Relaxed structures: Ga6AlBAs8

One point defect at a time was put into Ga6AlBAs8: B-on-As antisite (site 7 of 8); H interstitial. The perfect cell has 32 atoms. Its lattice was held, and the atoms relaxed.

Ga6AlBAs8 (Pm), relaxed in r2SCAN:
{"group": "Pm", "cell": {"a": 6.822, "b": 3.936, "c": 13.046, "beta": 99.88}, "sites": [["Al", "1b", 0.249, 0.5, 0.249], ["As", "1a", 0.0631, 0, 0.1848], ["As", "1a", 0.3083, 0, 0.9175], ["As", "1a", 0.5348, 0, 0.6952], ["As", "1a", 0.8129, 0, 0.4438], ["As", "1b", 0.0923, 0.5, 0.7], ["As", "1b", 0.3113, 0.5, 0.4371], ["As", "1b", 0.5585, 0.5, 0.1825], ["As", "1b", 0.8144, 0.5, 0.9371], ["B", "1a", 0.2572, 0, 0.7531], ["Ga", "1a", 0.0048, 0, 0.9949], ["Ga", "1a", 0.4945, 0, 0.5052], ["Ga", "1a", 0.749, 0, 0.2502], ["Ga", "1b", 0.0068, 0.5, 0.5086], ["Ga", "1b", 0.4946, 0.5, 0.991], ["Ga", "1b", 0.7482, 0.5, 0.75]]}

Ga6AlBAs8 (Pm), relaxed in PBEsol:
{"group": "Pm", "cell": {"a": 6.808, "b": 3.928, "c": 13.026, "beta": 99.9}, "sites": [["Al", "1a", 0.2491, 0, 0.249], ["As", "1a", 0.0941, 0, 0.7007], ["As", "1a", 0.3114, 0, 0.4373], ["As", "1a", 0.5586, 0, 0.1821], ["As", "1a", 0.8146, 0, 0.937], ["As", "1b", 0.0625, 0.5, 0.1845], ["As", "1b", 0.3082, 0.5, 0.9165], ["As", "1b", 0.5334, 0.5, 0.6956], ["As", "1b", 0.8131, 0.5, 0.4441], ["B", "1b", 0.2563, 0.5, 0.7527], ["Ga", "1a", 0.0072, 0, 0.5091], ["Ga", "1a", 0.4941, 0, 0.9907], ["Ga", "1a", 0.7483, 0, 0.7497], ["Ga", "1b", 0.0056, 0.5, 0.9947], ["Ga", "1b", 0.4946, 0.5, 0.5057], ["Ga", "1b", 0.7488, 0.5, 0.2504]]}

A neutral B-on-As antisite (site 7 of 8) in Ga6AlBAs8 (Pm), 32-atom cell, relaxed in r2SCAN:
32
Lattice="0 -7.8722 0 6.8224 -3.9361 0.0095 -2.2563 3.9361 12.8498" pbc="T T T"
Ga 3.413 -5.895 0.11
Ga 6.788 -3.936 0.073
Ga 3.413 -1.977 0.11
Ga 6.778 -7.872 0.165
As 1.135 -5.927 0.9
As 1.135 -1.946 0.9
As 4.491 -7.872 1.106
As 4.533 -3.936 1.077
B 4.188 -7.872 3.184
B 4.517 -3.936 3.219
Ga 1.285 -6.168 3.323
Ga 1.285 -1.704 3.323
As 5.517 -9.929 3.855
As 5.517 -5.815 3.855
As 2.477 -3.936 3.904
B 2.643 -7.872 3.96
Ga 2.369 -7.872 6.05
Ga 5.644 -5.863 6.302
Ga 2.344 -3.936 6.339
Ga 5.644 -2.009 6.302
As -0.001 -3.936 7.106
As 0.089 0 7.123
As 3.4 -5.934 7.217
As 3.4 -1.939 7.217
Al 3.421 -5.9 9.646
Ga 0.007 -3.936 9.594
Al 3.421 -1.972 9.646
Ga 0.022 0 9.611
As 4.547 -7.872 10.482
As 1.155 -5.898 10.501
As 4.558 -3.936 10.526
As 1.155 -1.974 10.501

A neutral B-on-As antisite (site 7 of 8) in Ga6AlBAs8 (Pm), 32-atom cell, relaxed in PBEsol:
32
Lattice="0 -7.8561 0 6.8081 -3.9281 0.0078 -2.2547 3.9281 12.8293" pbc="T T T"
Ga 3.403 -5.889 0.118
Ga 6.77 -3.928 0.079
Ga 3.403 -1.967 0.118
Ga 6.75 -7.856 0.167
As 1.127 -5.91 0.912
As 1.127 -1.946 0.912
As 4.479 -7.856 1.126
As 4.519 -3.928 1.088
B 4.219 -7.856 3.215
B 4.5 -3.928 3.216
Ga 1.285 -6.183 3.338
Ga 1.285 -1.674 3.338
As 5.493 -9.886 3.831
As 5.493 -5.826 3.831
B 2.638 -7.856 3.93
As 2.467 -3.928 3.878
Ga 2.363 -7.856 6.012
Ga 5.63 -5.851 6.278
Ga 2.343 -3.928 6.313
Ga 5.63 -2.005 6.278
As 0.003 -3.928 7.087
As 0.097 0 7.1
As 3.39 -5.93 7.199
As 3.39 -1.926 7.199
Al 3.41 -5.886 9.626
Ga 0.006 -3.928 9.569
Al 3.41 -1.97 9.626
Ga 0.022 0 9.583
As 4.539 -7.856 10.468
As 1.148 -5.886 10.491
As 4.554 -3.928 10.513
As 1.148 -1.971 10.491

A neutral H interstitial in Ga6AlBAs8 (Pm), 32-atom cell, spin-polarized, relaxed in r2SCAN:
33
Lattice="0 -7.8722 0 6.8224 -3.9361 0.0095 -2.2563 3.9361 12.8498" pbc="T T T"
Ga 6.742 -3.89 0.048
Ga 3.421 -9.767 0.136
Ga 6.733 -7.8 0.068
Ga 3.371 -5.837 0.068
As 1.069 -5.847 0.785
As 1.108 -1.909 0.785
As 4.486 -7.752 1.032
As 4.502 -3.896 1.046
B 4.441 -7.514 3.114
Ga 1.164 -5.947 3.183
B 4.507 -3.991 3.174
Ga 1.152 -1.913 3.18
H 5.14 -8.416 3.599
As 5.474 -5.794 3.828
As 2.499 -7.819 3.901
As 2.433 -3.926 3.895
As 5.686 -10.332 3.984
Ga 2.335 -7.847 6.342
Ga 5.631 -5.896 6.303
Ga 2.286 -3.93 6.33
Ga 5.662 -2.072 6.386
As -0.03 -3.961 7.095
As 3.402 -5.875 7.232
As 3.398 -1.969 7.211
As 0.046 -0.057 7.204
Ga -0.018 -3.932 9.601
Al 3.403 -1.954 9.633
Al 3.405 -5.873 9.651
Ga 0.016 0.006 9.668
As 4.519 -7.852 10.456
As 1.148 -5.876 10.514
As 4.537 -3.909 10.477
As 1.141 -1.97 10.481

A neutral H interstitial in Ga6AlBAs8 (Pm), 32-atom cell, spin-polarized, relaxed in PBEsol:
33
Lattice="0 -7.8561 0 6.8081 -3.9281 0.0078 -2.2547 3.9281 12.8293" pbc="T T T"
Ga 6.723 -3.882 0.049
Ga 3.418 -9.747 0.141
Ga 6.71 -7.779 0.066
Ga 3.361 -5.822 0.071
As 1.061 -5.831 0.781
As 1.105 -1.904 0.784
As 4.472 -7.734 1.04
As 4.49 -3.89 1.055
B 4.432 -7.5 3.11
Ga 1.163 -5.935 3.177
B 4.492 -3.987 3.169
Ga 1.145 -1.906 3.179
H 5.141 -8.415 3.601
As 5.456 -5.783 3.814
As 2.502 -7.804 3.888
As 2.436 -3.918 3.88
As 5.672 -2.463 3.973
Ga 2.329 -7.826 6.324
Ga 5.617 -5.881 6.285
Ga 2.28 -3.92 6.312
Ga 5.648 -2.069 6.374
As -0.033 -3.952 7.079
As 3.393 -5.859 7.218
As 3.386 -1.962 7.194
As 0.048 -0.058 7.19
Al 3.394 -5.859 9.634
Ga -0.019 -3.926 9.579
Al 3.393 -1.948 9.614
Ga 0.018 0.007 9.653
As 4.51 -7.836 10.441
As 1.142 -5.863 10.504
As 4.529 -3.899 10.46
As 1.135 -1.97 10.467
